Relaxed structures from a DFT study of Cd on In's site in In2O3 (Ia-3)

They can include metastable forms and reference structures, such as a clean host or a free molecule. Learned potentials proposed many of the starting structures, and made any amorphous part.

A periodic cell (CdIn31O48, charge -1), relaxed in HSE06:
80
Lattice="0 0 -10.1568 0 10.1568 0 10.1568 0 0" pbc="T T T"
In 7.609 2.19 -10.155
In 5.071 5.085 -10.151
In 2.538 7.964 -10.147
In 5.072 10.143 -10.149
O 3.73 1.395 -9.262
O 6.499 3.735 -9.19
O 1.423 6.395 -9.196
O 8.699 8.812 -9.192
O 4.156 8.655 -8.883
O 9.184 1.426 -8.818
O 0.968 3.646 -8.818
O 6.062 6.485 -8.808
O 1.283 9.137 -8.79
O 6.433 0.966 -8.736
O 3.733 4.124 -8.735
O 8.818 6.045 -8.74
In 5.068 2.527 -7.961
In 0 7.621 -7.97
Cd 2.872 -0.001 -7.62
In 2.192 5.078 -7.62
In 7.276 5.078 -7.62
In 7.959 10.155 -7.62
In 0 2.535 -7.269
In 5.068 7.628 -7.28
O 1.284 1.019 -6.45
O 8.818 4.111 -6.501
O 3.734 6.031 -6.504
O 6.433 9.189 -6.503
O 4.157 1.503 -6.356
O 6.062 3.67 -6.431
O 0.969 6.509 -6.422
O 9.183 8.729 -6.422
O 8.7 1.342 -6.05
O 1.424 3.759 -6.043
O 6.5 6.421 -6.048
O 3.731 8.761 -5.978
In 5.072 0.013 -5.091
In 10.151 0.008 -5.083
In 2.538 2.191 -5.091
In 7.608 2.884 -5.082
In 0.001 5.084 -5.082
In 5.071 5.071 -5.088
In 2.55 7.281 -5.08
In 7.609 7.966 -5.085
O 6.502 1.346 -4.1
O 3.649 3.737 -4.104
O 8.729 6.423 -4.111
O 1.413 8.814 -4.114
O 0.965 1.427 -3.719
O 9.181 3.66 -3.737
O 6.416 4.108 -3.657
O 1.342 6.053 -3.658
O 4.114 6.486 -3.732
O 6.054 8.736 -3.734
O 8.81 9.189 -3.66
O 3.731 0.975 -3.641
In 5.07 2.533 -2.88
In 10.153 7.62 -2.891
In 2.191 -0.001 -2.542
In 7.269 -0.001 -2.542
In 2.881 5.078 -2.541
In 7.956 5.078 -2.542
In 10.152 2.535 -2.193
In 5.07 7.622 -2.201
O 8.811 0.966 -1.423
O 4.113 3.67 -1.351
O 1.341 4.103 -1.426
O 6.417 6.047 -1.427
O 0.965 8.728 -1.363
O 3.731 9.181 -1.442
O 6.055 1.418 -1.348
O 9.182 6.496 -1.347
O 1.414 1.34 -0.969
O 8.729 3.733 -0.973
O 3.649 6.418 -0.98
O 6.503 8.809 -0.983
In 2.549 2.876 -0.003
In 0.001 5.07 -0.002
In 7.607 7.27 -0.001
In 10.151 10.146 -0.001

A periodic cell (CdIn31O48, net moment 1 μB), relaxed in HSE06:
80
Lattice="0 0 -10.1568 0 10.1568 0 10.1568 0 0" pbc="T T T"
O 3.721 1.398 -9.263
O 6.5 3.742 -9.191
O 1.411 6.426 -9.186
O 8.745 8.811 -9.19
O 9.19 1.423 -8.821
O 0.971 3.66 -8.821
O 6.04 6.514 -8.81
O 4.098 8.713 -8.829
O 1.31 9.167 -8.761
O 6.437 0.969 -8.739
O 3.731 4.128 -8.743
O 8.803 6.043 -8.738
In 5.067 2.533 -7.983
In 10.139 7.594 -7.951
In 7.966 0 -7.62
In 2.197 5.077 -7.62
In 7.259 5.078 -7.619
Cd 2.84 10.152 -7.62
In 10.14 2.559 -7.289
In 5.07 7.62 -7.252
O 1.314 0.984 -6.482
O 8.805 4.112 -6.502
O 3.732 6.027 -6.496
O 6.438 9.187 -6.5
O 4.103 1.445 -6.406
O 6.042 3.643 -6.429
O 0.972 6.494 -6.419
O 9.19 8.732 -6.419
O 8.746 1.344 -6.051
O 1.411 3.728 -6.054
O 6.502 6.413 -6.047
O 3.721 8.757 -5.978
In 2.543 2.203 -5.073
In 7.612 2.88 -5.084
In 5.077 5.07 -5.083
In 10.155 5.077 -5.078
In 2.551 7.267 -5.068
In 7.612 7.957 -5.077
In 5.072 10.145 -5.082
In 10.142 10.144 -5.062
O 6.499 1.338 -4.118
O 3.655 3.734 -4.111
O 8.736 6.42 -4.108
O 1.415 8.811 -4.101
O 3.734 0.974 -3.654
O 0.97 1.421 -3.747
O 9.184 3.655 -3.74
O 6.424 4.104 -3.662
O 1.344 6.047 -3.656
O 4.117 6.483 -3.725
O 6.059 8.732 -3.727
O 8.811 9.18 -3.65
In 5.081 2.54 -2.887
In -0.001 7.611 -2.882
In 2.2 -0.001 -2.542
In 2.889 5.078 -2.542
In 7.957 5.079 -2.542
In 7.266 10.156 -2.541
In 0.001 2.544 -2.201
In 5.081 7.617 -2.197
O 8.811 0.976 -1.434
O 6.06 1.425 -1.356
O 4.117 3.673 -1.357
O 1.345 4.109 -1.427
O 6.423 6.052 -1.419
O 3.733 9.181 -1.427
O 9.184 6.5 -1.343
O 0.968 8.734 -1.34
O 1.416 1.343 -0.983
O 8.735 3.736 -0.976
O 3.655 6.423 -0.972
O 6.496 8.819 -0.962
In 5.072 0.014 -0.004
In 10.14 0.011 -0.023
In 7.613 2.199 -0.005
In 2.55 2.887 -0.014
In 5.076 5.085 0.001
In 10.155 5.077 -0.006
In 7.611 7.276 0.001
In 2.537 7.951 -0.014

A periodic cell (CdIn31O48, charge -1), relaxed in DD-RSH-CAM:
80
Lattice="0 0 -10.1568 0 10.1568 0 10.1568 0 0" pbc="T T T"
In 7.611 2.184 -10.154
In 5.074 5.08 -10.153
In 2.537 7.962 -10.151
In 5.069 10.145 -10.149
O 3.742 1.405 -9.263
O 6.495 3.727 -9.189
O 1.418 6.396 -9.193
O 8.701 8.807 -9.188
O 4.15 8.66 -8.878
O 9.184 1.415 -8.812
O 0.971 3.65 -8.812
O 6.064 6.477 -8.806
O 1.28 9.124 -8.805
O 6.437 0.967 -8.743
O 3.728 4.125 -8.744
O 8.812 6.044 -8.747
In 5.069 2.529 -7.964
In 10.153 7.618 -7.976
Cd 2.859 -0.001 -7.62
In 7.959 -0.001 -7.62
In 2.19 5.078 -7.62
In 7.271 5.078 -7.62
In 10.154 2.537 -7.264
In 5.069 7.627 -7.275
O 8.813 4.111 -6.493
O 3.729 6.031 -6.496
O 6.437 9.188 -6.497
O 1.28 1.031 -6.434
O 4.15 1.496 -6.362
O 6.064 3.678 -6.433
O 0.972 6.505 -6.428
O 9.184 8.74 -6.428
O 8.701 1.349 -6.052
O 6.495 6.427 -6.05
O 1.417 3.759 -6.047
O 3.741 8.751 -5.977
In 5.07 0.01 -5.091
In 10.148 0.014 -5.08
In 2.537 2.194 -5.089
In 7.607 2.887 -5.081
In 0.003 5.085 -5.082
In 5.074 5.075 -5.086
In 2.551 7.275 -5.079
In 7.61 7.971 -5.086
O 6.493 1.35 -4.099
O 3.658 3.734 -4.102
O 8.739 6.428 -4.11
O 1.407 8.812 -4.117
O 0.967 1.42 -3.709
O 9.182 3.667 -3.731
O 6.423 4.107 -3.664
O 1.348 6.053 -3.664
O 4.113 6.481 -3.726
O 6.058 8.744 -3.729
O 8.806 9.188 -3.667
O 3.725 0.977 -3.647
In 5.071 2.534 -2.885
In -0.001 7.62 -2.896
In 2.187 -0.001 -2.541
In 7.266 -0.001 -2.542
In 2.889 5.078 -2.542
In 7.961 5.078 -2.542
In -0.001 2.535 -2.188
In 5.072 7.622 -2.199
O 8.807 0.968 -1.416
O 6.058 1.412 -1.354
O 4.113 3.675 -1.357
O 1.349 4.102 -1.419
O 6.424 6.048 -1.418
O 9.182 6.488 -1.353
O 0.966 8.735 -1.374
O 3.725 9.178 -1.437
O 1.408 1.344 -0.966
O 8.739 3.727 -0.974
O 3.659 6.421 -0.981
O 6.493 8.805 -0.984
In 2.551 2.88 -0.004
In 0.003 5.07 -0.001
In 7.608 7.268 -0.002
In 10.149 10.142 -0.004

A periodic cell (CdIn31O48, net moment 1 μB), relaxed in DD-RSH-CAM:
80
Lattice="0 0 -10.1568 0 10.1568 0 10.1568 0 0" pbc="T T T"
In 5.071 0.002 -10.154
In 5.078 5.082 -10.155
In 7.608 7.269 -10.156
O 3.75 1.423 -9.288
O 6.49 3.734 -9.188
O 1.396 6.455 -9.181
O 8.759 8.8 -9.187
O 9.184 1.42 -8.823
O 0.967 3.677 -8.818
O 3.721 4.134 -8.751
O 6.049 6.496 -8.804
O 4.097 8.708 -8.838
O 6.449 0.967 -8.746
O 8.797 6.038 -8.746
O 1.293 9.183 -8.748
In 5.064 2.531 -7.977
In 10.115 7.575 -7.937
In 7.97 -0.001 -7.62
In 2.194 5.078 -7.62
In 7.249 5.077 -7.62
Cd 2.889 10.155 -7.618
In 10.119 2.576 -7.299
In 5.062 7.625 -7.264
O 1.295 0.969 -6.496
O 8.798 4.117 -6.494
O 3.721 6.022 -6.487
O 6.449 9.186 -6.494
O 4.105 1.45 -6.4
O 6.05 3.66 -6.435
O 0.968 6.478 -6.421
O 9.185 8.736 -6.419
O 8.756 1.354 -6.054
O 1.398 3.703 -6.06
O 6.489 6.423 -6.051
O 3.751 8.733 -5.95
In 2.566 2.198 -5.08
In 7.609 2.885 -5.084
In 0.002 5.072 -5.072
In 5.077 5.072 -5.085
In 2.554 7.264 -5.063
In 7.602 7.957 -5.073
In 5.072 10.154 -5.085
In 10.122 10.137 -5.049
O 6.494 1.347 -4.117
O 3.665 3.73 -4.109
O 8.745 6.425 -4.105
O 1.4 8.808 -4.092
O 0.975 1.414 -3.76
O 3.731 0.98 -3.652
O 9.183 3.664 -3.735
O 6.429 4.105 -3.67
O 1.353 6.048 -3.662
O 4.117 6.472 -3.718
O 6.06 8.742 -3.721
O 8.802 9.174 -3.649
In 5.084 2.54 -2.886
In 0.003 7.608 -2.878
In 2.201 0 -2.542
In 7.254 0 -2.543
In 2.898 5.076 -2.542
In 7.96 5.077 -2.541
In 0.002 2.548 -2.207
In 5.084 7.615 -2.197
O 8.801 0.983 -1.436
O 6.059 1.412 -1.361
O 4.117 3.682 -1.365
O 1.353 4.107 -1.42
O 6.43 6.051 -1.413
O 3.73 9.175 -1.432
O 9.184 6.493 -1.349
O 0.975 8.741 -1.32
O 1.399 1.348 -0.989
O 8.745 3.731 -0.977
O 3.666 6.423 -0.976
O 6.493 8.809 -0.967
In 10.118 0.022 -0.037
In 7.6 2.2 -0.011
In 2.555 2.892 -0.018
In 0.001 5.083 -0.01
In 2.569 7.953 -0.007

A periodic cell (CdIn31O48, charge +1, net moment 2 μB), relaxed in HSE06:
80
Lattice="0 0 -10.1568 0 10.1568 0 10.1568 0 0" pbc="T T T"
In 2.529 2.879 -10.155
O 3.712 1.329 -9.181
O 6.519 3.769 -9.199
O 1.405 6.389 -9.202
O 8.734 8.814 -9.192
O 4.184 8.582 -8.882
O 6.436 0.97 -8.755
O 9.199 1.416 -8.808
O 0.972 3.649 -8.806
O 3.733 4.11 -8.753
O 6.005 6.55 -8.821
O 1.353 9.118 -8.806
O 8.787 6.052 -8.741
In 5.113 2.568 -8.058
In 10.15 7.606 -7.971
In 7.971 -0.001 -7.62
In 2.191 5.078 -7.62
In 7.272 5.078 -7.62
Cd 2.818 10.155 -7.621
In 10.151 2.549 -7.269
In 5.112 7.589 -7.182
O 8.787 4.103 -6.5
O 3.733 6.045 -6.487
O 6.436 9.186 -6.484
O 1.355 1.037 -6.433
O 4.186 1.574 -6.358
O 6.005 3.606 -6.419
O 0.972 6.506 -6.433
O 9.199 8.74 -6.432
O 3.712 8.827 -6.057
O 8.735 1.341 -6.048
O 1.405 3.766 -6.038
O 6.519 6.387 -6.04
In 0 0 -5.078
In 7.62 2.872 -5.069
In 5.066 5.065 -5.065
In 10.142 5.088 -5.082
In 2.529 7.277 -5.085
In 7.641 7.961 -5.082
In 2.46 2.241 -5.002
In 5.094 10.118 -5.025
O 6.488 1.334 -4.109
O 3.646 3.735 -4.092
O 8.731 6.422 -4.113
O 1.432 8.82 -4.128
O 3.723 0.971 -3.677
O 0.945 1.415 -3.698
O 9.179 3.661 -3.733
O 6.416 4.103 -3.665
O 1.338 6.053 -3.663
O 4.102 6.505 -3.744
O 6.068 8.714 -3.723
O 8.817 9.188 -3.666
In 5.076 2.545 -2.883
In 10.149 7.608 -2.903
In 2.189 -0.001 -2.542
In 7.291 -0.001 -2.541
In 2.867 5.077 -2.542
In 7.956 5.078 -2.542
In 10.149 2.547 -2.181
In 5.076 7.611 -2.199
O 8.818 0.968 -1.417
O 6.068 1.44 -1.359
O 1.338 4.102 -1.42
O 6.417 6.053 -1.418
O 9.18 6.495 -1.351
O 0.945 8.74 -1.385
O 3.723 9.185 -1.407
O 4.102 3.651 -1.34
O 1.433 1.335 -0.955
O 8.731 3.734 -0.97
O 3.646 6.42 -0.991
O 6.488 8.821 -0.974
In 5.093 0.036 -0.056
In 2.461 7.915 -0.081
In 0 -0.001 -0.005
In 7.642 2.194 -0.002
In 5.066 5.09 -0.019
In 10.142 5.067 -0.002
In 7.62 7.283 -0.015

A periodic cell (CdIn31O48, charge +1, net moment 2 μB), relaxed in DD-RSH-CAM:
80
Lattice="0 0 -10.1568 0 10.1568 0 10.1568 0 0" pbc="T T T"
In 2.536 2.878 -10.154
O 3.73 1.34 -9.165
O 6.525 3.769 -9.213
O 1.397 6.383 -9.206
O 8.729 8.811 -9.187
O 4.202 8.55 -8.906
O 6.441 0.979 -8.77
O 9.199 1.411 -8.803
O 0.978 3.651 -8.8
O 3.732 4.115 -8.764
O 6.015 6.532 -8.8
O 1.34 9.091 -8.844
O 8.789 6.051 -8.75
In 5.133 2.592 -8.078
In 10.148 7.603 -7.978
In 7.964 -0.001 -7.62
In 2.19 5.078 -7.62
In 7.282 5.078 -7.62
Cd 2.763 10.155 -7.62
In 10.149 2.552 -7.261
In 5.133 7.563 -7.162
O 8.789 4.105 -6.49
O 3.732 6.04 -6.475
O 6.441 9.176 -6.47
O 1.341 1.064 -6.396
O 6.015 3.624 -6.44
O 0.978 6.505 -6.44
O 9.199 8.745 -6.438
O 4.204 1.605 -6.333
O 8.729 1.345 -6.053
O 3.731 8.816 -6.074
O 1.397 3.772 -6.034
O 6.526 6.386 -6.026
In 10.149 0.005 -5.08
In 7.616 2.875 -5.078
In 5.071 5.057 -5.068
In 10.143 5.092 -5.083
In 2.536 7.277 -5.086
In 7.652 7.961 -5.08
In 2.426 2.253 -4.971
In 5.091 10.086 -5.005
O 6.472 1.331 -4.117
O 3.653 3.725 -4.093
O 8.742 6.426 -4.109
O 1.424 8.817 -4.133
O 3.712 0.969 -3.685
O 0.937 1.407 -3.678
O 9.179 3.665 -3.728
O 6.42 4.095 -3.673
O 1.348 6.055 -3.67
O 4.106 6.492 -3.735
O 6.075 8.713 -3.709
O 8.812 9.187 -3.673
In 5.077 2.544 -2.89
In 10.148 7.606 -2.911
In 2.181 -0.001 -2.542
In 7.293 -0.001 -2.542
In 2.874 5.078 -2.542
In 7.957 5.078 -2.542
In 10.148 2.549 -2.172
In 5.076 7.612 -2.192
O 8.813 0.969 -1.41
O 6.075 1.442 -1.373
O 1.348 4.1 -1.413
O 6.421 6.061 -1.41
O 9.18 6.491 -1.355
O 0.937 8.748 -1.405
O 3.712 9.187 -1.399
O 4.106 3.663 -1.348
O 1.425 1.338 -0.95
O 8.742 3.73 -0.974
O 3.653 6.43 -0.99
O 6.472 8.825 -0.966
In 5.091 0.069 -0.078
In 2.426 7.902 -0.113
In 7.652 2.195 -0.003
In 5.071 5.098 -0.015
In 10.143 5.063 0
In 7.616 7.28 -0.005
In 10.149 10.151 -0.003
